Computed properties of Sc5Tl3 (P4/mmm)

This crystal was modelled from Sc5Al3 (P4/mmm) by replacing Al by Tl.

Structure relaxed by PBEsol in the program ABINIT. Relaxed separately: the machine-learned potential MACE-MPA-0.

Computing times, on virtual CPUs of a shared Intel Xeon server
Method | k-points | One run
PBEsol (ABINIT) | 12×12×2 | 15 min on 16 CPUs
r2SCAN (VASP) | 12×12×2 | not given
TM (VASP) | 12×12×2 | not given
RPA@r2SCAN (VASP) | n/a | not given
MACE-MPA-0 | n/a | under 1 s on 1 CPU
One run is the wall time to compute the 8-atom cell from scratch, at fixed geometry with those k-points, plus any analysis of its bands, orbitals and charges, which differs between methods. The RPA's time for a cell covers about twenty starts of its program, on the primitive cell and several k-meshes, which count as one run.

The density of states is a broadened average over interpolated bands, and can be 20% or more from the value at the Fermi level itself.

The crystal is tetragonal (P4/mmm). Its primitive cell in fractional coordinates:
a, b, c = 3.324, 3.324, 16.511 Å; α, β, γ = 90°, 90°, 90°
Tl 0 0 0.5
Tl 0.5 0.5 0.1225
Tl 0.5 0.5 0.8775
Sc 0 0 0
Sc 0 0 0.245
Sc 0 0 0.755
Sc 0.5 0.5 0.3769
Sc 0.5 0.5 0.6231

At 0 K, MACE-MPA-0 finds no imaginary vibration in a supercell of 32 atoms. The RPA's numerical error is about 5 meV per atom in a crystal with a clear gap and 15 in one without, or at times three times that, so it doesn't resolve smaller differences. In RPA@r2SCAN (VASP), at the PBEsol geometry and so with some strain energy, this crystal's formation energy from the elements is −0.226 eV/atom.

Property | PBEsol | MACE-MPA-0
Formation energy (eV/atom) | n/a | −0.218
Volume per atom (Å³) | 22.80 | 24.20
Bulk modulus (GPa) | n/a | 60
Density of states at E_F (states/eV per atom) | 1.20 | n/a

It has no band gap in PBEsol, and the states at the Fermi level are mainly Sc d.